Relaxed structures: In3GaN2As2

In In3GaN2As2, a fraction x of the In atoms was replaced by Al. Every composition used one cell of 8 atoms with 3 of these sites, and the atoms and the lattice relaxed.

AlIn2GaN2As2 (P2), relaxed in PBE (Quantum ESPRESSO):
{"group": "P2", "cell": {"a": 5.305, "b": 5.349, "c": 5.393, "beta": 90.84}, "sites": [["Al", "1c", 0.5, 0.5754, 0], ["As", "2e", 0.2571, 0.254, 0.2175], ["Ga", "1a", 0, 0.9385, 0], ["In", "1b", 0, 0.5376, 0.5], ["In", "1d", 0.5, 0.9506, 0.5], ["N", "2e", 0.2542, 0.7449, 0.7878]]}

Al3GaN2As2 (Cmm2), relaxed in PBE (Quantum ESPRESSO):
{"group": "Cmm2", "cell": {"a": 7.024, "b": 7.27, "c": 5.112}, "sites": [["Al", "2b", 0, 0.5, 0.9261], ["Al", "4c", 0.25, 0.25, 0.5633], ["As", "4d", 0.2429, 0.5, 0.2563], ["Ga", "2a", 0, 0, 0.9481], ["N", "4e", 0, 0.259, 0.7433]]}
